Relaxed structures: InGaS2

The crystal structure of InGaS2 was changed from P-6m2 to P4/ncc or I4/mcm. The composition was held, and the atoms and the lattice relaxed within each structure's symmetry.

InGaS2 (P-6m2), relaxed in rev-vdW-DF2 (VASP):
{"group": "P-6m2", "cell": {"a": 3.744, "c": 15.829}, "sites": [["Ga", "2g", 0, 0, 0.0776], ["In", "2i", "2/3", "1/3", 0.4117], ["S", "2h", "1/3", "2/3", 0.3311], ["S", "2i", "2/3", "1/3", 0.1423]]}

InGaS2 (I4/mcm), started as I4/mcm, unstable to distortion according to a learned potential, relaxed in rev-vdW-DF2 (VASP):
{"group": "I4/mcm", "cell": {"a": 7.757, "c": 6.144}, "sites": [["Ga", "4b", 0, 0.5, 0.25], ["In", "4a", 0, 0, 0.25], ["S", "8h", 0.1586, 0.3414, 0.5]]}
